Relaxed structures: AgCuS

A uniaxial stress strained AgCuS along [100]. Positive strain is tensile. The atoms and the rest of the lattice relaxed, so that the only stress is the imposed one.

AgCuS (Cmcm), -2.4% uniaxial strain along [100], relaxed in r2SCAN (VASP):
{"group": "Cmcm", "cell": {"a": 3.842, "b": 6.861, "c": 8.32}, "sites": [["Ag", "4a", 0, 0, 0], ["Cu", "4c", 0, 0.484, 0.25], ["S", "4c", 0, 0.187, 0.75]]}

AgCuS (Cmcm), -2.4% uniaxial strain along [100], relaxed in PBEsol (VASP):
{"group": "Cmcm", "cell": {"a": 3.812, "b": 6.828, "c": 8.12}, "sites": [["Ag", "4a", 0, 0, 0], ["Cu", "4c", 0, 0.4806, 0.25], ["S", "4c", 0, 0.1911, 0.75]]}

AgCuS (Cmcm), -1.2% uniaxial strain along [100], relaxed in r2SCAN (VASP):
{"group": "Cmcm", "cell": {"a": 3.89, "b": 6.813, "c": 8.297}, "sites": [["Ag", "4a", 0, 0, 0], ["Cu", "4c", 0, 0.4785, 0.25], ["S", "4c", 0, 0.1888, 0.75]]}

AgCuS (Cmcm), -1.2% uniaxial strain along [100], relaxed in PBEsol (VASP):
{"group": "Cmcm", "cell": {"a": 3.859, "b": 6.776, "c": 8.083}, "sites": [["Ag", "4a", 0, 0, 0], ["Cu", "4c", 0, 0.4731, 0.25], ["S", "4c", 0, 0.1944, 0.75]]}

AgCuS (Cmcm), +1.2% uniaxial strain along [100], relaxed in r2SCAN (VASP):
{"group": "Cmcm", "cell": {"a": 3.984, "b": 6.715, "c": 8.221}, "sites": [["Ag", "4a", 0, 0, 0], ["Cu", "4c", 0, 0.4633, 0.75], ["S", "4c", 0, 0.1955, 0.25]]}

AgCuS (Cmcm), +1.2% uniaxial strain along [100], relaxed in PBEsol (VASP):
{"group": "Cmcm", "cell": {"a": 3.952, "b": 6.675, "c": 8.011}, "sites": [["Ag", "4a", 0, 0, 0], ["Cu", "4c", 0, 0.459, 0.75], ["S", "4c", 0, 0.2005, 0.25]]}

AgCuS (Cmcm), +2.4% uniaxial strain along [100], relaxed in r2SCAN (VASP):
{"group": "Cmcm", "cell": {"a": 4.031, "b": 6.667, "c": 8.19}, "sites": [["Ag", "4a", 0, 0, 0], ["Cu", "4c", 0, 0.4567, 0.75], ["S", "4c", 0, 0.1981, 0.25]]}

AgCuS (Cmcm), +2.4% uniaxial strain along [100], relaxed in PBEsol (VASP):
{"group": "Cmcm", "cell": {"a": 3.999, "b": 6.624, "c": 7.978}, "sites": [["Ag", "4a", 0, 0, 0], ["Cu", "4c", 0, 0.4521, 0.75], ["S", "4c", 0, 0.2034, 0.25]]}

AgCuS (Cmcm), +2.4% uniaxial strain along [100], other dimensions held, relaxed in r2SCAN (VASP):
{"group": "Cmcm", "cell": {"a": 4.031, "b": 6.761, "c": 8.257}, "sites": [["Ag", "4a", 0, 0, 0], ["Cu", "4c", 0, 0.4665, 0.75], ["S", "4c", 0, 0.1911, 0.25]]}

AgCuS (Cmcm), +2.4% uniaxial strain along [100], other dimensions held, relaxed in PBEsol (VASP):
{"group": "Cmcm", "cell": {"a": 3.999, "b": 6.726, "c": 8.05}, "sites": [["Ag", "4a", 0, 0, 0], ["Cu", "4c", 0, 0.4626, 0.75], ["S", "4c", 0, 0.1957, 0.25]]}
